Computed properties of YSc3Sb3Te (Amm2)

This crystal was derived from Sc4Sb3Te (Cmmm) by replacing 25% of the Sc by Y in an ordered pattern.

How was it computed?
The geometry is from r2SCAN (VASP, 450 eV cutoff) under symmetry constraints. Single-point runs followed with the hybrid HSE06 (VASP). Values from PBEsol (VASP) and the machine-learned potential PET-OMat-S follow a separate relaxation.

Computing times, on virtual CPUs of a shared AMD EPYC server
Method | k-points | One run
r2SCAN (VASP) | 5×5×9 | 4.5 min on 2 CPUs
PBEsol (VASP) | 5×5×9 | 4.3 min on 1 CPU
HSE06 (VASP) | 4×4×8 | 15 min on 12 CPUs
PET-OMat-S | n/a | under 1 s on 1 CPU
One run is the wall time to compute the 8-atom cell from scratch, at fixed geometry with those k-points, plus any analysis of its bands, orbitals and charges, which differs between methods. HSE06 (VASP) takes its exact exchange from every second k-point along each axis.

HSE06 tends to make a metal's bands too wide and its moments too large, so a GGA is often nearer to measurement. The density of states is a broadened average over interpolated bands, and can be 20% or more from the value at the Fermi level itself.

What does the calculation predict?
Formation energy (eV/atom): r2SCAN gives −1.261, PBEsol gives −1.101, PET-OMat-S gives −1.054
Volume per atom (Å³): r2SCAN gives 26.63, PBEsol gives 25.52, PET-OMat-S gives 26.64
Bulk modulus (GPa): PET-OMat-S gives 63
Density of states within 0.4 eV of E_F (states/eV per atom): r2SCAN gives 0.33, HSE06 gives 0.25, PBEsol gives 0.34

It has no band gap in r2SCAN, and the states at the Fermi level are mainly Sc d. It has none in HSE06 either.

What is known of its stability?
At 0 K, PET-OMat-S finds no imaginary vibration in a supercell of 16 atoms. Its r2SCAN energy of mixing from Sc4Sb3Te and Y4Sb3Te in the Cmmm structure is +12 meV/atom.

Where are the atoms?
data_YSc3Sb3Te
_symmetry_space_group_name_H-M 'Amm2'
_symmetry_Int_Tables_number 38
_cell_length_a 4.22
_cell_length_b 11.957
_cell_length_c 8.443
_cell_angle_alpha 90
_cell_angle_beta 90
_cell_angle_gamma 90
loop_
_atom_site_label
_atom_site_fract_x
_atom_site_fract_y
_atom_site_fract_z
Y1 0 0 0.255
Sc1 0 0 0.7433
Sc2 0.5 0.2543 0.0005
Sb1 0.5 0 0.5097
Sb2 0 0.255 0.2504
Te1 0.5 0 0.9902